Relaxed structures: Mg2TiAu3

Films of Mg2TiAu3 with (110) faces were cut to different thicknesses. Each has the bulk's composition, and bare surfaces. The in-plane lattice was held at the bulk's, and all atoms relaxed.

Mg2TiAu3 (P4/mmm), spin-polarized, relaxed in PBEsol:
{"group": "P4/mmm", "cell": {"a": 3.142, "c": 10.384}, "sites": [["Au", "1d", 0.5, 0.5, 0.5], ["Au", "2h", 0.5, 0.5, 0.1617], ["Mg", "2g", 0, 0, 0.332], ["Ti", "1a", 0, 0, 0]]}

The (110) surface of Mg2TiAu3 (P4/mmm), 4.5 Å film, spin-polarized, relaxed in r2SCAN:
12
Lattice="10.43 0 0 0 4.4671 0 0 0 15.2317" pbc="T T F"
Mg 3.552 2.234 6.293
Mg 6.878 2.234 6.293
Au 1.952 0 6.626
Au 5.215 0 6.596
Au 8.478 0 6.626
Ti 0 2.234 6.747
Ti 0 0 8.485
Au 1.952 2.234 8.606
Au 5.215 2.234 8.635
Au 8.478 2.234 8.606
Mg 3.552 0 8.939
Mg 6.878 0 8.939

The (110) surface of Mg2TiAu3 (P4/mmm), 4.5 Å film, spin-polarized, relaxed in PBEsol:
12
Lattice="10.3823 0 0 0 4.4435 0 0 0 15.2317" pbc="T T F"
Mg 3.475 2.222 6.349
Mg 6.908 2.222 6.349
Au 1.783 0 6.614
Au 8.599 0 6.614
Au 5.191 0 6.653
Ti 0 2.222 6.669
Ti 0 0 8.562
Au 1.783 2.222 8.618
Au 5.191 2.222 8.579
Au 8.599 2.222 8.618
Mg 3.475 0 8.883
Mg 6.908 0 8.883

The (110) surface of Mg2TiAu3 (P4/mmm), 6.7 Å film, spin-polarized, relaxed in r2SCAN:
18
Lattice="10.43 0 0 0 4.4671 0 0 0 17.4634" pbc="T T F"
Mg 3.495 2.234 6.344
Mg 6.935 2.234 6.344
Au 5.215 0 6.516
Au 1.769 0 6.658
Au 8.661 0 6.658
Ti 0 2.234 6.778
Ti 0 0 8.732
Mg 3.568 0 8.732
Mg 6.862 0 8.732
Au 1.915 2.234 8.732
Au 5.215 2.234 8.732
Au 8.515 2.234 8.732
Ti 0 2.234 10.686
Au 1.769 0 10.805
Au 8.661 0 10.805
Au 5.215 0 10.947
Mg 3.495 2.234 11.119
Mg 6.935 2.234 11.119

The (110) surface of Mg2TiAu3 (P4/mmm), 6.7 Å film, spin-polarized, relaxed in PBEsol:
18
Lattice="10.3823 0 0 0 4.4435 0 0 0 17.4634" pbc="T T F"
Mg 3.475 2.222 6.324
Mg 6.907 2.222 6.324
Au 5.191 0 6.508
Au 1.734 0 6.684
Au 8.648 0 6.684
Ti 0 2.222 6.86
Ti 0 0 8.732
Mg 3.564 0 8.732
Mg 6.819 0 8.732
Au 1.918 2.222 8.732
Au 5.191 2.222 8.732
Au 8.464 2.222 8.732
Ti 0 2.222 10.603
Au 1.734 0 10.78
Au 8.648 0 10.78
Au 5.191 0 10.955
Mg 3.475 2.222 11.14
Mg 6.907 2.222 11.14

The (110) surface of Mg2TiAu3 (P4/mmm), 8.9 Å film, spin-polarized, relaxed in r2SCAN:
24
Lattice="10.43 0 0 0 4.4671 0 0 0 19.6952" pbc="T T F"
Mg 3.464 2.234 6.38
Mg 6.966 2.234 6.38
Au 5.215 0 6.514
Au 1.747 0 6.639
Au 8.683 0 6.639
Ti 0 2.234 6.755
Ti 0 0 8.732
Mg 3.543 0 8.698
Mg 6.887 0 8.698
Au 5.215 2.234 8.681
Au 1.811 2.234 8.818
Au 8.619 2.234 8.818
Au 1.811 0 10.877
Au 8.619 0 10.877
Au 5.215 0 11.014
Ti 0 2.234 10.963
Mg 3.543 2.234 10.997
Mg 6.887 2.234 10.997
Ti 0 0 12.941
Au 1.747 2.234 13.056
Au 8.683 2.234 13.056
Au 5.215 2.234 13.181
Mg 3.464 0 13.315
Mg 6.966 0 13.315

The (110) surface of Mg2TiAu3 (P4/mmm), 8.9 Å film, spin-polarized, relaxed in PBEsol:
24
Lattice="10.3823 0 0 0 4.4435 0 0 0 19.6952" pbc="T T F"
Mg 3.417 2.222 6.363
Mg 6.966 2.222 6.363
Au 5.191 0 6.55
Au 1.644 0 6.677
Au 8.738 0 6.677
Ti 0 2.222 6.763
Mg 3.52 0 8.707
Mg 6.862 0 8.707
Au 5.191 2.222 8.652
Ti 0 0 8.815
Au 1.799 2.222 8.785
Au 8.583 2.222 8.785
Au 1.799 0 10.91
Au 8.583 0 10.91
Ti 0 2.222 10.881
Au 5.191 0 11.044
Mg 3.52 2.222 10.988
Mg 6.862 2.222 10.988
Ti 0 0 12.933
Au 1.644 2.222 13.018
Au 8.738 2.222 13.018
Au 5.191 2.222 13.146
Mg 3.417 0 13.332
Mg 6.966 0 13.332
